Crystal record: Hf6TlGaN (F-43m)

This crystal was derived from Hf6In2N (Fm-3m) by replacing 50% of the In by Ga in an ordered pattern, then replacing In by Tl.

How was it computed?
Structure relaxed by r2SCAN in the program VASP. Also run on that structure: the hybrid HSE06 (VASP) and the hybrid HSE12s (VASP). Relaxed separately: the machine-learned potential PET-OMat-S.

Computing times, on virtual CPUs of a shared Intel Xeon server
Method | k-points | One run
r2SCAN (VASP) | 6×6×6 | 4.8 min on 1 CPU
LAK (VASP) | 6×6×6 | 7.1 min on 1 CPU
MVS (VASP) | 6×6×6 | 4.1 min on 1 CPU
HSE06 (VASP) | 6×6×6 | 23 min on 16 CPUs
HSE12s (VASP) | 6×6×6 | 22 min on 16 CPUs
PET-OMat-S | n/a | under 1 s on 1 CPU
One run is the wall time to compute the 9-atom cell from scratch, at fixed geometry with those k-points, plus any analysis of its bands, orbitals and charges, which differs between methods. HSE06 (VASP) takes its exact exchange from every second k-point along each axis. HSE12s (VASP) takes its exact exchange from every second k-point along each axis.

HSE06 tends to make a metal's bands too wide and its moments too large, so a GGA is often nearer to measurement. HSE12s tends to make a metal's bands too wide and its moments too large, so a GGA is often nearer to measurement. HSE12s is a refit of the screened hybrid HSE06, with more exact exchange of half the range. The density of states is a broadened average over interpolated bands, and can be 20% or more from the value at the Fermi level itself.

Where are the atoms?
The crystal is cubic (F-43m). Its primitive cell in extended XYZ format, in Å:
9
Lattice="0 4.3934 4.3934 4.3934 0 4.3934 4.3934 4.3934 0" pbc="T T T"
N 0 0 0
Ga 2.197 2.197 2.197
Tl 6.59 6.59 6.59
Hf 2.244 4.393 4.393
Hf 6.543 4.393 4.393
Hf 4.393 2.244 4.393
Hf 4.393 6.543 4.393
Hf 4.393 4.393 2.244
Hf 4.393 4.393 6.543

What is known of its stability?
At 0 K, PET-OMat-S finds no imaginary vibration in a supercell of 72 atoms.

What does the calculation predict?
Property | Method and value
Formation energy (eV/atom) | r2SCAN gives −0.501, PET-OMat-S gives −0.459
Volume per atom (Å³) | r2SCAN gives 18.85, PET-OMat-S gives 19.15
Bulk modulus (GPa) | PET-OMat-S gives 128
Density of states at E_F (states/eV per atom) | r2SCAN gives 0.81, HSE06 gives 0.58, HSE12s gives 0.64

It has no band gap in r2SCAN, and the states at the Fermi level are mainly Hf d. It has none in HSE06 or HSE12s either.